Relaxed structures: CsYHgSe3

A uniaxial stress strained CsYHgSe3 along [010]. Positive strain is tensile. The atoms and the rest of the lattice relaxed, so that the only stress is the imposed one.

CsYHgSe3 (Cmcm), -0.75% uniaxial strain along [010], relaxed in HSE06 (VASP):
{"group": "Cmcm", "cell": {"a": 4.28, "b": 16.149, "c": 11.106}, "sites": [["Cs", "4c", 0, 0.2564, 0.25], ["Hg", "4c", 0, 0.4545, 0.75], ["Se", "4c", 0, 0.0595, 0.75], ["Se", "8f", 0, 0.3818, 0.5415], ["Y", "4a", 0, 0, 0]]}

CsYHgSe3 (Cmcm), -0.75% uniaxial strain along [010], relaxed in PBEsol (VASP):
{"group": "Cmcm", "cell": {"a": 4.221, "b": 15.77, "c": 10.945}, "sites": [["Cs", "4c", 0, 0.2538, 0.25], ["Hg", "4c", 0, 0.4556, 0.75], ["Se", "4c", 0, 0.0634, 0.75], ["Se", "8f", 0, 0.3784, 0.5405], ["Y", "4a", 0, 0, 0]]}

CsYHgSe3 (Cmcm), -0.75% uniaxial strain along [010], relaxed in r2SCAN (VASP):
{"group": "Cmcm", "cell": {"a": 4.281, "b": 16.025, "c": 11.132}, "sites": [["Cs", "4c", 0, 0.2566, 0.25], ["Hg", "4c", 0, 0.4515, 0.75], ["Se", "4c", 0, 0.0589, 0.75], ["Se", "8f", 0, 0.3798, 0.5404], ["Y", "4a", 0, 0, 0]]}

CsYHgSe3 (Cmcm), +0.75% uniaxial strain along [010], relaxed in HSE06 (VASP):
{"group": "Cmcm", "cell": {"a": 4.27, "b": 16.393, "c": 11.091}, "sites": [["Cs", "4c", 0, 0.2563, 0.25], ["Hg", "4c", 0, 0.4549, 0.75], ["Se", "4c", 0, 0.0591, 0.75], ["Se", "8f", 0, 0.3831, 0.5414], ["Y", "4a", 0, 0, 0]]}

CsYHgSe3 (Cmcm), +0.75% uniaxial strain along [010], relaxed in PBEsol (VASP):
{"group": "Cmcm", "cell": {"a": 4.208, "b": 16.008, "c": 10.928}, "sites": [["Cs", "4c", 0, 0.2535, 0.25], ["Hg", "4c", 0, 0.4563, 0.75], ["Se", "4c", 0, 0.0631, 0.75], ["Se", "8f", 0, 0.3797, 0.5406], ["Y", "4a", 0, 0, 0]]}

CsYHgSe3 (Cmcm), +0.75% uniaxial strain along [010], relaxed in r2SCAN (VASP):
{"group": "Cmcm", "cell": {"a": 4.267, "b": 16.267, "c": 11.116}, "sites": [["Cs", "4c", 0, 0.2564, 0.25], ["Hg", "4c", 0, 0.4522, 0.75], ["Se", "4c", 0, 0.0587, 0.75], ["Se", "8f", 0, 0.3811, 0.5404], ["Y", "4a", 0, 0, 0]]}

CsYHgSe3 (Cmcm), +1.5% uniaxial strain along [010], relaxed in HSE06 (VASP):
{"group": "Cmcm", "cell": {"a": 4.264, "b": 16.515, "c": 11.084}, "sites": [["Cs", "4c", 0, 0.2561, 0.25], ["Hg", "4c", 0, 0.4552, 0.75], ["Se", "4c", 0, 0.0589, 0.75], ["Se", "8f", 0, 0.3837, 0.5415], ["Y", "4a", 0, 0, 0]]}

CsYHgSe3 (Cmcm), +1.5% uniaxial strain along [010], relaxed in PBEsol (VASP):
{"group": "Cmcm", "cell": {"a": 4.202, "b": 16.127, "c": 10.92}, "sites": [["Cs", "4c", 0, 0.2533, 0.25], ["Hg", "4c", 0, 0.4566, 0.75], ["Se", "4c", 0, 0.063, 0.75], ["Se", "8f", 0, 0.3804, 0.5406], ["Y", "4a", 0, 0, 0]]}

CsYHgSe3 (Cmcm), +1.5% uniaxial strain along [010], relaxed in r2SCAN (VASP):
{"group": "Cmcm", "cell": {"a": 4.261, "b": 16.389, "c": 11.108}, "sites": [["Cs", "4c", 0, 0.2564, 0.25], ["Hg", "4c", 0, 0.4523, 0.75], ["Se", "4c", 0, 0.0585, 0.75], ["Se", "8f", 0, 0.3818, 0.5403], ["Y", "4a", 0, 0, 0]]}

CsYHgSe3 (Cmcm), +1.5% uniaxial strain along [010], other dimensions held, relaxed in HSE06 (VASP):
{"group": "Cmcm", "cell": {"a": 4.275, "b": 16.515, "c": 11.098}, "sites": [["Cs", "4c", 0, 0.2562, 0.25], ["Hg", "4c", 0, 0.4553, 0.75], ["Se", "4c", 0, 0.0588, 0.75], ["Se", "8f", 0, 0.3839, 0.5416], ["Y", "4a", 0, 0, 0]]}

CsYHgSe3 (Cmcm), +1.5% uniaxial strain along [010], other dimensions held, relaxed in PBEsol (VASP):
{"group": "Cmcm", "cell": {"a": 4.214, "b": 16.127, "c": 10.936}, "sites": [["Cs", "4c", 0, 0.2532, 0.25], ["Hg", "4c", 0, 0.4568, 0.75], ["Se", "4c", 0, 0.0629, 0.75], ["Se", "8f", 0, 0.3807, 0.5408], ["Y", "4a", 0, 0, 0]]}

CsYHgSe3 (Cmcm), +1.5% uniaxial strain along [010], other dimensions held, relaxed in r2SCAN (VASP):
{"group": "Cmcm", "cell": {"a": 4.274, "b": 16.389, "c": 11.124}, "sites": [["Cs", "4c", 0, 0.2564, 0.25], ["Hg", "4c", 0, 0.4525, 0.75], ["Se", "4c", 0, 0.0583, 0.75], ["Se", "8f", 0, 0.382, 0.5405], ["Y", "4a", 0, 0, 0]]}
